Tetragonal TaTiW6 from first principles

This crystal was derived from TaNbW6 (P4/mmm) by replacing Nb by Ti.

The geometry is from r2SCAN (our DFT code, 500 eV cutoff) under symmetry constraints. Values from PBEsol (our DFT code) and the machine-learned potential MACE-MPA-0 follow a separate relaxation.

Computing times, on virtual CPUs of a shared AMD EPYC server
Method | k-points | One run
r2SCAN (our DFT code) | 9×9×6 | 50 s on 1 CPU
PBEsol (our DFT code) | 9×9×6 | 34 s on 1 CPU
mBEEF (VASP) | 9×9×6 | not given
LAK (VASP) | 9×9×6 | not given
HSE06 (our DFT code) | 7×7×5 | 55 s on 4 CPUs
MACE-MPA-0 | n/a | under 1 s on 1 CPU
PBEsol+DMFT (w2dynamics) | 10×10×6 | not given
One run is the wall time to compute the 8-atom cell from scratch, at fixed geometry with those k-points, plus any analysis of its bands, orbitals and charges, which differs between methods. DMFT's k-points and times are for primitive cells, which can have fewer atoms, and one run covers its bands and all the iterations of its loop.

The resistivity is only the part that phonons cause in a perfect, ordered crystal, by the Boltzmann equation with harmonic phonons and no thermal expansion. In tests, half of 74 compounds measured 1.1 to 2 times r2SCAN's value, or 1.2 to 2.1 times PBEsol's, in part from their defects. A quarter measured more, carbides often several times as much, and a few about a third less than was computed. Spin-orbit coupling is left out, and can matter with Ta or W: in tests with Ta, W, Re, Ir and Pt, leaving it out put the resistivity 4 to 36% low. The mean over directions is the inverse of the mean conductivity, and is near a polycrystal's value.

data_TaTiW6
_symmetry_space_group_name_H-M 'P4/mmm'
_symmetry_Int_Tables_number 123
_cell_length_a 4.491
_cell_length_b 4.491
_cell_length_c 6.358
_cell_angle_alpha 90
_cell_angle_beta 90
_cell_angle_gamma 90
loop_
_atom_site_label
_atom_site_fract_x
_atom_site_fract_y
_atom_site_fract_z
Ti1 0.5 0.5 0.5
Ta1 0 0 0
W1 0 0 0.5
W2 0.5 0.5 0
W3 0 0.5 0.2514

Formation energy (eV/atom): r2SCAN gives −0.073, PBEsol gives −0.089, MACE-MPA-0 gives −0.080
Volume per atom (Å³): r2SCAN gives 16.03, PBEsol gives 15.78, MACE-MPA-0 gives 16.30
Resistivity from phonons at 300 K (mean over directions), in μΩ cm: r2SCAN gives 5.56, PBEsol gives 4.51
Bulk modulus (GPa): PBEsol gives 280, MACE-MPA-0 gives 314

It has no band gap in r2SCAN. It has none in HSE06 either. Dynamical mean-field theory (PBEsol+DMFT in w2dynamics; U = 3.7 eV and J = 0.57 eV on Ti d) describes the paramagnet at 600 K. Such results depend on U and J. The paramagnet is a Fermi liquid. It has a mass enhancement of 1.0 and no large unscreened d moment.

At 0 K, r2SCAN finds no imaginary vibration in a supercell of 144 atoms.